Crystal record: CdY2PbO6 (R3)

This crystal was derived from CdBi2PbO6 (R3) by replacing Bi by Y.

Method
r2SCAN: meta-GGA DFT (our DFT code), gave the structure
HSE06: hybrid DFT (our DFT code), relaxed for itself
PBEsol: plane-wave DFT (our DFT code), relaxed for itself
SevenNet-l3i5: machine-learned potential, relaxed for itself

Computing times, on virtual CPUs of a shared AMD EPYC server
Method | k-points | One run
r2SCAN (our DFT code) | 6×6×6 | 60 s on 1 CPU
PBEsol (our DFT code) | 6×6×6 | 33 s on 1 CPU
r2SCAN+rVV10 (our DFT code) | 6×6×6 | 49 s on 1 CPU
SCAN+rVV10 (VASP) | 6×6×6 | not given
HSE06 (our DFT code) | 4×4×4 | 78 s on 1 CPU
SevenNet-l3i5 | n/a | under 1 s on 1 CPU
One run is the wall time to compute the 10-atom cell from scratch, at fixed geometry with those k-points, plus any analysis of its bands, orbitals and charges, which differs between methods. Semilocal runs correct the energies, forces and stresses of HSE06 (our DFT code) for a coarse k-mesh, and a single run's time leaves them out.

Spin-orbit coupling is left out of the properties listed below, though the crystal holds Pb.

Structure
data_CdY2PbO6
_symmetry_space_group_name_H-M 'R3'
_symmetry_Int_Tables_number 146
_cell_length_a 5.735
_cell_length_b 5.735
_cell_length_c 15.123
_cell_angle_alpha 90
_cell_angle_beta 90
_cell_angle_gamma 120
loop_
_atom_site_label
_atom_site_fract_x
_atom_site_fract_y
_atom_site_fract_z
O1 0.2894 0.2831 0.1047
O2 0.0227 0.3694 0.2748
Cd1 0 0 0.4915
Pb1 0 0 0.002
Y1 0 0 0.2138
Y2 0 0 0.7124

Y has 6 O at 2.22 to 2.35 Å; Cd has 6 O at 2.24 to 2.48 Å; Pb has 6 O at 2.15 to 2.26 Å.

Properties
Band gap (eV): r2SCAN gives 1.97, HSE06 gives 2.95, PBEsol gives 1.54
Formation energy (eV/atom): r2SCAN gives −2.472, HSE06 gives −2.296, PBEsol gives −2.290, SevenNet-l3i5 gives −2.220
Volume per atom (Å³): r2SCAN gives 14.36, HSE06 gives 14.27, PBEsol gives 14.21, SevenNet-l3i5 gives 14.89
Mean static permittivity: PBEsol gives 15.8
Bulk modulus (GPa): PBEsol gives 132, SevenNet-l3i5 gives 120
Harmonic-mean electron mass (m_e): r2SCAN gives 0.458, PBEsol gives 0.443
Long-wavelength refractive index: PBEsol gives 2.29

In r2SCAN the gap is nearly direct; the valence edge is mainly O p.

Stability
At 0 K, r2SCAN finds no imaginary vibration at the zone centre.